Computed properties of BaCa2InO4F (I4/mcm)

BaCa2InO4F was built from BaSr2GaO4F (I4/mcm) by replacing Sr by Ca, then replacing Ga by In.

VASP relaxed the cell in HSE06, with PBE PAW potentials (O, F, Ca_sv, In_d, Ba_sv_GW), a 520 eV cutoff, Gaussian smearing of 0.02 eV, 25% exact exchange screened at 0.2 1/Å, and energies, forces and stresses corrected to twice the k-points along each axis by r2SCAN's change. That geometry also served for SCAN (VASP). A copy was also relaxed with r2SCAN (VASP) and the machine-learned potential SevenNet-0.

Computing times, on virtual CPUs of a shared AMD EPYC server
Method | k-points | One run
HSE06 (VASP) | 2×2×2 | 8.5 min on 16 CPUs
r2SCAN (VASP) | 4×4×4 | 4 min on 6 CPUs
SCAN (VASP) | 4×4×4 | 6.9 min on 6 CPUs
DD-r2SCANH (VASP) | 2×2×2 | 3.3 min on 16 CPUs
SevenNet-0 | n/a | under 1 s on 1 CPU
One run is the wall time to compute the 18-atom cell from scratch, at fixed geometry with those k-points, plus any analysis of its bands, orbitals and charges, which differs between methods. One run of DD-r2SCANH (VASP) leaves out the run for its permittivity. Semilocal runs correct the energies, forces and stresses of HSE06 (VASP) for a coarse k-mesh, and a single run's time leaves them out.

The HSE06 k-mesh is coarse, which can put its gap about 0.1 eV off.

Tetragonal, I4/mcm (No. 140), with a = 6.728 Å, c = 11.758 Å
O 16l (0.155, 0.345, 0.1309)
F 4c (0, 0, 0)
In 4b (0, 1/2, 1/4)
Ca 8h (0.331, 0.169, 0)
Ba 4a (0, 0, 1/4)

Property | Method and value
Band gap (eV) | HSE06 gives 4.84, r2SCAN gives 3.84, SCAN gives 3.78
Formation energy (eV/atom) | HSE06 gives −2.706, r2SCAN gives −2.912, SevenNet-0 gives −2.630
Volume per atom (Å³) | HSE06 gives 14.78, r2SCAN gives 14.75, SevenNet-0 gives 15.33
Bulk modulus (GPa) | SevenNet-0 gives 80
Harmonic-mean electron mass (m_e) | r2SCAN gives 0.480

In HSE06 the gap is nearly direct; the valence edge is mainly O p.

At 0 K, SevenNet-0 finds no imaginary vibration at the zone centre.